Relaxed structures: HfZr2TiO8

One point defect at a time was put into HfZr2TiO8: O vacancy (site 7 of 8); Zr vacancy (site 2 of 2). The perfect cell has 36 atoms. Its lattice was held, and the atoms relaxed.

HfZr2TiO8 (Cm), relaxed in r2SCAN (VASP):
{"group": "Cm", "cell": {"a": 11.09, "b": 3.96, "c": 7.891, "beta": 110.55}, "sites": [["Hf", "2a", 0.2424, 0.5, 0.1202], ["O", "2a", 0.0382, 0.5, 0.0194], ["O", "2a", 0.0496, 0.5, 0.5237], ["O", "2a", 0.1907, 0, 0.0968], ["O", "2a", 0.2072, 0, 0.6031], ["O", "2a", 0.2984, 0.5, 0.3952], ["O", "2a", 0.3025, 0.5, 0.9057], ["O", "2a", 0.4542, 0.5, 0.2175], ["O", "2a", 0.4605, 0.5, 0.7384], ["Ti", "2a", 0.4982, 0.5, 0.0018], ["Zr", "2a", 0.0019, 0, 0.4968], ["Zr", "2a", 0.2562, 0.5, 0.6315]]}

HfZr2TiO8 (Cm), relaxed in PBEsol (VASP):
{"group": "Cm", "cell": {"a": 11.06, "b": 3.948, "c": 7.867, "beta": 110.58}, "sites": [["Hf", "2a", 0.2425, 0.5, 0.1202], ["O", "2a", 0.0378, 0.5, 0.0192], ["O", "2a", 0.0497, 0.5, 0.5246], ["O", "2a", 0.1906, 0, 0.0967], ["O", "2a", 0.2071, 0, 0.6022], ["O", "2a", 0.2985, 0.5, 0.3956], ["O", "2a", 0.3027, 0.5, 0.9054], ["O", "2a", 0.4541, 0.5, 0.2177], ["O", "2a", 0.4606, 0.5, 0.7384], ["Ti", "2a", 0.4982, 0.5, 0.0017], ["Zr", "2a", 0.0019, 0, 0.4971], ["Zr", "2a", 0.2561, 0.5, 0.6313]]}

A neutral O vacancy (site 7 of 8) in HfZr2TiO8 (Cm), 36-atom cell, relaxed in r2SCAN (VASP):
35
Lattice="2.8699 0 -7.3502 5.5444 -5.9404 0.0753 -5.5444 -5.9404 -0.0753" pbc="T T T"
O -0.798 -5.94 -6.688
O 4.772 -7.943 -6.627
O 4.772 -3.938 -6.627
O 2.562 -7.895 -5.418
O 2.562 -3.986 -5.418
Zr -0.996 -5.94 -4.688
Zr 4.524 -7.92 -4.607
Zr 4.524 -3.961 -4.607
O -0.556 -7.922 -4.442
O 4.991 -5.94 -4.396
O -0.556 -3.958 -4.442
O 1.003 -9.913 -3.943
O 1.003 -1.968 -3.943
O 0.983 -5.94 -3.843
Zr 1.416 -7.924 -3.647
Zr 6.952 -5.94 -3.551
Zr 1.416 -3.956 -3.647
O -2.161 -5.94 -2.982
O 3.383 -7.915 -2.868
O 3.383 -3.966 -2.868
O -4.354 -5.94 -1.687
O 1.123 -7.958 -1.595
O 1.123 -3.922 -1.595
Hf -2.365 -5.94 -0.93
Hf 3.187 -7.925 -0.835
Hf 3.187 -3.956 -0.835
O -1.847 -7.913 -0.738
O -1.847 -3.968 -0.738
O 3.644 -5.94 -0.624
O -0.364 -5.94 -0.159
O -0.4 -9.911 -0.103
O -0.4 -1.97 -0.103
Ti 0.013 -7.915 -0.004
Ti 5.538 -5.94 0.03
Ti 0.013 -3.966 -0.004

A neutral O vacancy (site 7 of 8) in HfZr2TiO8 (Cm), 36-atom cell, relaxed in PBEsol (VASP):
35
Lattice="2.8638 0 -7.3274 5.5293 -5.9217 0.0738 -5.5293 -5.9217 -0.0738" pbc="T T T"
O -0.806 -5.922 -6.664
O 4.758 -7.923 -6.605
O 4.758 -3.921 -6.605
O 2.555 -7.87 -5.401
O 2.555 -3.973 -5.401
Zr -0.992 -5.922 -4.667
Zr 4.513 -7.896 -4.591
Zr 4.513 -3.947 -4.591
O -0.554 -7.896 -4.421
O 4.982 -5.922 -4.391
O -0.554 -3.947 -4.421
O 1.001 -9.882 -3.936
O 1.001 -1.961 -3.936
O 0.981 -5.922 -3.834
Zr 1.415 -7.899 -3.636
Zr 1.415 -3.944 -3.636
Zr 6.933 -5.922 -3.549
O -2.156 -5.922 -2.969
O 3.376 -7.889 -2.861
O 3.376 -3.954 -2.861
O -4.348 -5.922 -1.681
O 1.123 -7.932 -1.591
O 1.123 -3.912 -1.591
Hf -2.359 -5.922 -0.923
Hf 3.177 -7.9 -0.833
Hf 3.177 -3.943 -0.833
O -1.84 -7.889 -0.735
O -1.84 -3.955 -0.735
O 3.637 -5.922 -0.629
O -0.362 -5.922 -0.153
O -0.395 -9.885 -0.095
O -0.395 -1.958 -0.095
Ti 0.012 -7.889 -0.001
Ti 5.525 -5.922 0.006
Ti 0.012 -3.955 -0.001
